Relaxed structures: SrMnGe

In SrMnGe, every Ge atom was replaced by Si, Ga or Pb. Each began in the structure of SrMnGe, and the atoms and the lattice relaxed within its symmetry.

SrMnGe (P4/nmm), spin-polarized, relaxed in PBEsol (VASP):
{"group": "P4/nmm", "origin": 2, "cell": {"a": 3.975, "c": 9.015}, "sites": [["Ge", "2c", 0.25, 0.25, 0.1533], ["Mn", "2a", 0.25, 0.75, 0], ["Sr", "2c", 0.25, 0.25, 0.6889]]}

SrMnGe (P4/nmm), spin-polarized, relaxed in LDA (GPAW):
{"group": "P4/nmm", "origin": 2, "cell": {"a": 3.923, "c": 8.853}, "sites": [["Ge", "2c", 0.25, 0.25, 0.1536], ["Mn", "2a", 0.25, 0.75, 0], ["Sr", "2c", 0.25, 0.25, 0.6874]]}

SrMnPb (P4/nmm), spin-polarized, not the ground state, relaxed in LDA (GPAW) (doubtful):
{"group": "P4/nmm", "origin": 2, "cell": {"a": 4.625, "c": 7.349}, "sites": [["Mn", "2a", 0.25, 0.75, 0], ["Pb", "2c", 0.25, 0.25, 0.2023], ["Sr", "2c", 0.25, 0.25, 0.6784]]}

SrMnPb (P4/nmm), held on the lattice of SrMnGe, spin-polarized, relaxed in PBEsol (VASP) (doubtful):
{"group": "P4/nmm", "origin": 2, "cell": {"a": 3.975, "c": 9.024}, "sites": [["Mn", "2a", 0.25, 0.75, 0], ["Pb", "2c", 0.25, 0.25, 0.1961], ["Sr", "2c", 0.25, 0.25, 0.6509]]}
